Crystal record: YAgIn5 (P4/mmm)

YAgIn5 was modelled from YCuIn5 (P4/mmm) by replacing Cu by Ag.

Method
We optimised the atoms and lattice with plane-wave r2SCAN, keeping the symmetry. For comparison we relaxed it with the hybrid HSE06 and PBEsol.

Computing times, on virtual CPUs of a shared AMD EPYC server
Method | k-points | One run
r2SCAN | 8×8×5 | 56 s on 1 CPU
PBEsol | 8×8×5 | 34 s on 1 CPU
r2SCAN+SOC | 8×8×5 | 66 s on 2 CPUs
HSE06 | 7×7×4 | 54 s on 4 CPUs
One run is the wall time to compute the 7-atom cell from scratch, at fixed geometry with those k-points, plus any analysis of its bands, orbitals and charges, which differs between methods.

The resistivity is only the part that phonons cause in a perfect, ordered crystal, by the Boltzmann equation with harmonic phonons and no thermal expansion. In tests, half of 74 compounds measured 1.1 to 2 times r2SCAN's value, or 1.2 to 2.1 times PBEsol's, in part from their defects. A quarter measured more, carbides often several times as much, and a few about a third less than was computed. The mean over directions is the inverse of the mean conductivity, and is near a polycrystal's value. HSE06 tends to make a metal's bands too wide and its moments too large, so a GGA is often nearer to measurement.

Structure
data_YAgIn5
_symmetry_space_group_name_H-M 'P4/mmm'
_symmetry_Int_Tables_number 123
_cell_length_a 4.814
_cell_length_b 4.814
_cell_length_c 7.423
_cell_angle_alpha 90
_cell_angle_beta 90
_cell_angle_gamma 90
loop_
_atom_site_label
_atom_site_fract_x
_atom_site_fract_y
_atom_site_fract_z
Ag1 0 0 0.5
Y1 0 0 0
In1 0.5 0.5 0
In2 0 0.5 0.2915

Properties
Formation energy (eV/atom): r2SCAN gives −0.294, HSE06 gives −0.277, PBEsol gives −0.258
Volume per atom (Å³): r2SCAN gives 24.57, HSE06 gives 24.74, PBEsol gives 23.84
Resistivity from phonons at 300 K (mean over directions), in μΩ cm: r2SCAN gives 20.3, PBEsol gives 19.3
Bulk modulus (GPa): PBEsol gives 62

It has no band gap in r2SCAN, and the states at the Fermi level are mainly In p and In s. It has none in HSE06 either.

Stability
At 0 K, r2SCAN finds no imaginary vibration in a supercell of 126 atoms.